Crystal record: K2O (R-3m)

K2O was built from Rb2O (R-3m) by replacing Rb by K.

Method
Structure relaxed by PBEsol in our DFT code. Relaxed separately: the hybrid HSE06 (our DFT code) and the hybrid HISS+SOC (our DFT code).

Computing times, on virtual CPUs of a shared AMD EPYC server
Method | k-points | One run
PBEsol (our DFT code) | 6×6×6 | 22 s on 1 CPU
HSE06 (our DFT code) | 4×4×4 | 33 s on 1 CPU
HISS+SOC (our DFT code) | 4×4×4 | 2.3 min on 4 CPUs
One run is the wall time to compute the 6-atom cell from scratch, at fixed geometry with those k-points, plus any analysis of its bands, orbitals and charges, which differs between methods. Semilocal runs correct the energies, forces and stresses of HSE06 (our DFT code) and HISS+SOC (our DFT code) for a coarse k-mesh, and a single run's time leaves them out.

The cell's proportions changed by 26% as it relaxed. HISS is a doubly range-separated hybrid on PBE, with exact exchange only at middle range. The HSE06 k-mesh is coarse, which can put its gap about 0.05 eV off.

Structure
data_K2O
_symmetry_space_group_name_H-M 'R-3m'
_symmetry_Int_Tables_number 166
_cell_length_a 4.21
_cell_length_b 4.21
_cell_length_c 30.216
_cell_angle_alpha 90
_cell_angle_beta 90
_cell_angle_gamma 120
loop_
_atom_site_label
_atom_site_fract_x
_atom_site_fract_y
_atom_site_fract_z
O1 0 0 0.3991
K1 0 0 0.1024
K2 0 0 0.3004

Properties
Property | Method and value
Band gap (eV) | PBEsol gives 0.73, HSE06 gives 1.72, HISS+SOC gives 2.15
Formation energy (eV/atom) | PBEsol gives −1.015, HSE06 gives −0.921
Volume per atom (Å³) | PBEsol gives 25.77, HSE06 gives 26.28, HISS+SOC gives 26.77
Harmonic-mean electron mass (m_e) | PBEsol gives 0.530, HSE06 gives 0.628, HISS+SOC gives 0.791
Highest TO phonon at Γ (cm⁻¹) | PBEsol gives 291

In PBEsol the gap is indirect; the valence edge is mainly O p. LDA in the program Quantum ESPRESSO disagrees on the volume per atom, giving 21.76 Å³. The machine-learned potential SevenNet-0 disagrees on the volume per atom, giving 29.13 Å³. Local-orbital LDA in the program CP2K has no result, as it relaxes the parent to another structure. Local-orbital LDA in the program SIESTA has no result, as it relaxes the parent to another structure.

Stability
At 0 K, PBEsol finds almost no stiffness against one strain.